Relaxed structures: NbAlC

Films of NbAlC with (110) faces were cut to different thicknesses. Each has the bulk's composition, and bare surfaces. Indices refer to the conventional cell of the ordered crystal (P4/nmm). The in-plane lattice was held at the bulk's, and all atoms relaxed.

NbAlC (P4/nmm), relaxed in r2SCAN+rVV10:
{"group": "P4/nmm", "origin": 2, "cell": {"a": 3.165, "c": 7.791}, "sites": [["Al", "2c", 0.25, 0.25, 0.4026], ["C", "2c", 0.25, 0.25, 0.1457], ["Nb", "2c", 0.25, 0.25, 0.8685]]}

The (110) surface of NbAlC (P4/nmm), 4.4 Å film, relaxed in r2SCAN:
12
Lattice="7.8034 0 0 0 4.4831 0 0 0 15.2138" pbc="T T F"
C 6.708 1.121 6.391
C 1.096 3.362 6.391
Al 4.694 1.121 6.459
Al 3.11 3.362 6.459
Nb 1.032 1.121 6.598
Nb 6.771 3.362 6.598
Nb 6.771 1.121 8.616
Nb 1.032 3.362 8.616
C 1.096 1.121 8.822
Al 3.11 1.121 8.755
Al 4.694 3.362 8.755
C 6.708 3.362 8.822

The (110) surface of NbAlC (P4/nmm), 4.4 Å film, relaxed in PBEsol:
12
Lattice="8.0046 0 0 0 4.4271 0 0 0 15.2138" pbc="T T F"
C 6.911 1.107 6.388
C 1.094 3.32 6.388
Al 4.894 1.107 6.543
Al 3.11 3.32 6.543
Nb 1.018 1.107 6.606
Nb 6.986 3.32 6.606
Nb 6.986 1.107 8.608
Nb 1.018 3.32 8.608
Al 3.11 1.107 8.671
Al 4.894 3.32 8.671
C 1.094 1.107 8.826
C 6.911 3.32 8.826

The (110) surface of NbAlC (P4/nmm), 4.4 Å film, relaxed in r2SCAN+rVV10:
12
Lattice="7.7915 0 0 0 4.4762 0 0 0 15.2138" pbc="T T F"
C 6.696 1.119 6.395
C 1.095 3.357 6.395
Al 4.682 1.119 6.455
Al 3.109 3.357 6.455
Nb 1.033 1.119 6.599
Nb 6.759 3.357 6.599
Nb 6.759 1.119 8.615
Nb 1.033 3.357 8.615
C 1.095 1.119 8.819
Al 3.109 1.119 8.759
Al 4.682 3.357 8.759
C 6.696 3.357 8.819

The (110) surface of NbAlC (P4/nmm), 6.6 Å film, relaxed in r2SCAN:
18
Lattice="7.8034 0 0 0 4.4831 0 0 0 17.4275" pbc="T T F"
Al 4.692 1.121 6.388
C 6.703 1.121 6.4
C 1.1 3.362 6.4
Al 3.111 3.362 6.388
Nb 0.99 1.121 6.675
Nb 6.814 3.362 6.675
C 1.015 1.121 8.714
Al 3.215 1.121 8.714
Nb 6.341 1.121 8.714
Nb 1.462 3.362 8.714
Al 4.589 3.362 8.714
C 6.789 3.362 8.714
Nb 0.99 1.121 10.753
Nb 6.814 3.362 10.753
Al 4.692 1.121 11.04
C 6.703 1.121 11.028
C 1.1 3.362 11.028
Al 3.111 3.362 11.04

The (110) surface of NbAlC (P4/nmm), 6.6 Å film, relaxed in PBEsol:
18
Lattice="8.0046 0 0 0 4.4271 0 0 0 17.4275" pbc="T T F"
C 6.904 1.107 6.38
C 1.1 3.32 6.38
Al 4.88 1.107 6.497
Al 3.125 3.32 6.497
Nb 0.995 1.107 6.643
Nb 7.009 3.32 6.643
C 1.073 1.107 8.714
Al 3.173 1.107 8.714
Nb 6.851 1.107 8.714
Nb 1.154 3.32 8.714
Al 4.832 3.32 8.714
C 6.932 3.32 8.714
Nb 0.995 1.107 10.784
Nb 7.009 3.32 10.784
Al 4.88 1.107 10.931
Al 3.125 3.32 10.931
C 6.904 1.107 11.047
C 1.1 3.32 11.047

The (110) surface of NbAlC (P4/nmm), 6.6 Å film, relaxed in r2SCAN+rVV10:
18
Lattice="7.7915 0 0 0 4.4762 0 0 0 17.4275" pbc="T T F"
Al 4.684 1.119 6.389
C 6.694 1.119 6.4
C 1.097 3.357 6.4
Al 3.108 3.357 6.389
Nb 0.991 1.119 6.675
Nb 6.8 3.357 6.675
C 1.01 1.119 8.714
Al 3.209 1.119 8.714
Nb 6.333 1.119 8.714
Nb 1.459 3.357 8.714
Al 4.583 3.357 8.714
C 6.781 3.357 8.714
Nb 0.991 1.119 10.753
Nb 6.8 3.357 10.753
Al 4.684 1.119 11.038
C 6.694 1.119 11.027
C 1.097 3.357 11.027
Al 3.108 3.357 11.038

The (110) surface of NbAlC (P4/nmm), 8.9 Å film, relaxed in r2SCAN:
24
Lattice="7.8034 0 0 0 4.4831 0 0 0 19.6413" pbc="T T F"
C 6.712 1.121 6.367
C 1.092 3.362 6.367
Al 4.705 1.121 6.491
Al 3.098 3.362 6.491
Nb 1.007 1.121 6.605
Nb 6.797 3.362 6.605
C 1.025 1.121 8.665
Al 3.12 1.121 8.707
Al 4.684 3.362 8.707
C 6.779 3.362 8.665
Nb 6.646 1.121 8.764
Nb 1.158 3.362 8.764
Nb 1.158 1.121 10.877
Al 4.684 1.121 10.934
Al 3.12 3.362 10.934
Nb 6.646 3.362 10.877
C 6.779 1.121 10.976
C 1.025 3.362 10.976
Nb 6.797 1.121 13.036
Nb 1.007 3.362 13.036
Al 3.098 1.121 13.151
Al 4.705 3.362 13.151
C 1.092 1.121 13.275
C 6.712 3.362 13.275

The (110) surface of NbAlC (P4/nmm), 8.9 Å film, relaxed in PBEsol:
24
Lattice="8.0046 0 0 0 4.4271 0 0 0 19.6413" pbc="T T F"
C 6.909 1.107 6.393
C 1.096 3.32 6.393
Al 4.886 1.107 6.545
Al 3.119 3.32 6.545
Nb 1.012 1.107 6.616
Nb 6.993 3.32 6.616
C 1.081 1.107 8.68
Al 3.159 1.107 8.717
Al 4.846 3.32 8.717
C 6.924 3.32 8.68
Nb 6.927 1.107 8.76
Nb 1.077 3.32 8.76
Nb 1.077 1.107 10.882
Al 4.846 1.107 10.925
Al 3.159 3.32 10.925
Nb 6.927 3.32 10.882
C 6.924 1.107 10.961
C 1.081 3.32 10.961
Nb 6.993 1.107 13.025
Nb 1.012 3.32 13.025
Al 3.119 1.107 13.096
Al 4.886 3.32 13.096
C 1.096 1.107 13.248
C 6.909 3.32 13.248

The (110) surface of NbAlC (P4/nmm), 8.9 Å film, relaxed in r2SCAN+rVV10:
24
Lattice="7.7915 0 0 0 4.4762 0 0 0 19.6413" pbc="T T F"
C 6.701 1.119 6.37
C 1.09 3.357 6.37
Al 4.696 1.119 6.488
Al 3.096 3.357 6.488
Nb 1.009 1.119 6.607
Nb 6.783 3.357 6.607
C 1.023 1.119 8.667
Al 3.116 1.119 8.707
Al 4.675 3.357 8.707
C 6.769 3.357 8.667
Nb 6.633 1.119 8.765
Nb 1.158 3.357 8.765
Nb 1.158 1.119 10.876
Al 4.675 1.119 10.934
Al 3.116 3.357 10.934
Nb 6.633 3.357 10.876
C 6.769 1.119 10.975
C 1.023 3.357 10.975
Nb 6.783 1.119 13.034
Nb 1.009 3.357 13.034
Al 3.096 1.119 13.153
Al 4.696 3.357 13.153
C 1.09 1.119 13.271
C 6.701 3.357 13.271

The (110) surface of NbAlC (P4/nmm), 11.1 Å film, relaxed in r2SCAN:
30
Lattice="7.8034 0 0 0 4.4831 0 0 0 21.855" pbc="T T F"
C 6.709 1.121 6.35
C 1.094 3.362 6.35
Al 4.704 1.121 6.492
Al 3.099 3.362 6.492
Nb 1.001 1.121 6.601
Nb 6.802 3.362 6.601
C 1.027 1.121 8.678
Al 3.12 1.121 8.72
Nb 6.637 1.121 8.727
Nb 1.167 3.362 8.727
Al 4.683 3.362 8.72
C 6.776 3.362 8.678
Nb 1.027 1.121 10.928
Al 4.688 1.121 10.928
C 6.735 1.121 10.928
C 1.069 3.362 10.928
Al 3.115 3.362 10.928
Nb 6.776 3.362 10.928
Al 3.12 1.121 13.135
Nb 6.637 1.121 13.128
Nb 1.167 3.362 13.128
Al 4.683 3.362 13.135
C 1.027 1.121 13.177
C 6.776 3.362 13.177
Nb 1.001 1.121 15.255
Nb 6.802 3.362 15.255
Al 4.704 1.121 15.363
Al 3.099 3.362 15.363
C 6.709 1.121 15.505
C 1.094 3.362 15.505

The (110) surface of NbAlC (P4/nmm), 11.1 Å film, relaxed in PBEsol:
30
Lattice="8.0046 0 0 0 4.4271 0 0 0 21.855" pbc="T T F"
C 6.902 1.107 6.386
C 1.102 3.32 6.386
Nb 1.001 1.107 6.621
Al 4.879 1.107 6.559
Al 3.126 3.32 6.559
Nb 7.003 3.32 6.621
C 1.082 1.107 8.7
Al 3.16 1.107 8.74
Nb 6.924 1.107 8.739
Nb 1.08 3.32 8.739
Al 4.845 3.32 8.74
C 6.923 3.32 8.7
Nb 1.019 1.107 10.928
Al 4.836 1.107 10.928
C 6.899 1.107 10.928
C 1.105 3.32 10.928
Al 3.169 3.32 10.928
Nb 6.986 3.32 10.928
Al 3.16 1.107 13.115
Nb 6.924 1.107 13.116
Nb 1.08 3.32 13.116
Al 4.845 3.32 13.115
C 1.082 1.107 13.155
C 6.923 3.32 13.155
Nb 1.001 1.107 15.234
Nb 7.003 3.32 15.234
Al 4.879 1.107 15.296
Al 3.126 3.32 15.296
C 6.902 1.107 15.469
C 1.102 3.32 15.469

The (110) surface of NbAlC (P4/nmm), 11.1 Å film, relaxed in r2SCAN+rVV10:
30
Lattice="7.7915 0 0 0 4.4762 0 0 0 21.855" pbc="T T F"
C 6.699 1.119 6.355
C 1.093 3.357 6.355
Al 4.695 1.119 6.493
Al 3.096 3.357 6.493
Nb 1.002 1.119 6.605
Nb 6.789 3.357 6.605
C 1.025 1.119 8.681
Al 3.117 1.119 8.723
Nb 6.622 1.119 8.73
Nb 1.17 3.357 8.73
Al 4.674 3.357 8.723
C 6.766 3.357 8.681
Nb 1.028 1.119 10.928
Al 4.68 1.119 10.928
C 6.724 1.119 10.928
C 1.067 3.357 10.928
Al 3.112 3.357 10.928
Nb 6.764 3.357 10.928
Al 3.117 1.119 13.132
Nb 6.622 1.119 13.125
Nb 1.17 3.357 13.125
Al 4.674 3.357 13.132
C 1.025 1.119 13.174
C 6.766 3.357 13.174
Nb 1.002 1.119 15.25
Nb 6.789 3.357 15.25
Al 4.695 1.119 15.362
Al 3.096 3.357 15.362
C 6.699 1.119 15.5
C 1.093 3.357 15.5
